Crystal record: Li4Si2Se3S3 (P1)

This crystal was built from Ag2SiS3 (Cmc21) by replacing Ag by Li, then replacing 50% of the S by Se in an ordered pattern.

Method
Structure relaxed by PBEsol in the program VASP. Also run on that structure: the hybrid HSE06 (VASP). Relaxed separately: the machine-learned potential PET-OMAD-S.

Computing times, on virtual CPUs of a shared Intel Xeon server
Method | k-points | One run
PBEsol (VASP) | 4×4×4 | not given
r2SCAN (GPAW) | 4×4×4 | 2.5 min on 4 CPUs
TASK (GPAW) | 4×4×4 | 3.8 min on 2 CPUs
DD-RSH-CAM (VASP) | 2×2×2 | not given
HSE06 (VASP) | 3×3×3 | not given
PET-OMAD-S | n/a | under 1 s on 1 CPU
One run is the wall time to compute the 12-atom cell from scratch, at fixed geometry with those k-points, plus any analysis of its bands, orbitals and charges, which differs between methods. One run of DD-RSH-CAM (VASP) leaves out the run for its permittivity. Semilocal runs correct the energies, forces and stresses of HSE06 (VASP) for a coarse k-mesh, and a single run's time leaves them out.

The formation energy's elemental references include the S8 molecule. The HSE06 k-mesh is coarse, which can put its gap about 0.05 eV off.

Structure
data_Li4Si2Se3S3
_symmetry_space_group_name_H-M 'P1'
_symmetry_Int_Tables_number 1
_cell_length_a 5.933
_cell_length_b 6.944
_cell_length_c 6.956
_cell_angle_alpha 60.72
_cell_angle_beta 89.85
_cell_angle_gamma 89.97
loop_
_atom_site_label
_atom_site_fract_x
_atom_site_fract_y
_atom_site_fract_z
Si1 0.487 0.0098 0.6548
Si2 0.9888 0.9993 0.3454
S1 0.8612 0.0074 0.6368
S2 0.3623 0.0061 0.3602
Se1 0.3927 0.6983 0.9557
Se2 0.8928 0.3045 0.0391
S3 0.4003 0.3028 0.649
Se3 0.8948 0.6833 0.3587
Li1 0.965 0.6858 0.9981
Li2 0.4667 0.3181 0.9855
Li3 0.0017 0.3148 0.6845
Li4 0.4656 0.6698 0.3322

Properties
Property | Method and value
Band gap (eV) | PBEsol gives 2.32, HSE06 gives 3.39
Formation energy (eV/atom) | PBEsol gives −0.962, PET-OMAD-S gives −0.966
Volume per atom (Å³) | PBEsol gives 20.83, PET-OMAD-S gives 20.81
Mean static permittivity | PBEsol gives 7.7

In PBEsol the gap is indirect; the valence edge is mainly Se p and S p.

Stability
At 0 K, PBEsol finds no imaginary vibration at the zone centre, though PET-OMAD-S finds a vibration that is very soft or unstable. Its PBEsol energy of mixing from Li2SiS3 and Li2SiSe3 in the Cmc21 structure is +5 meV/atom.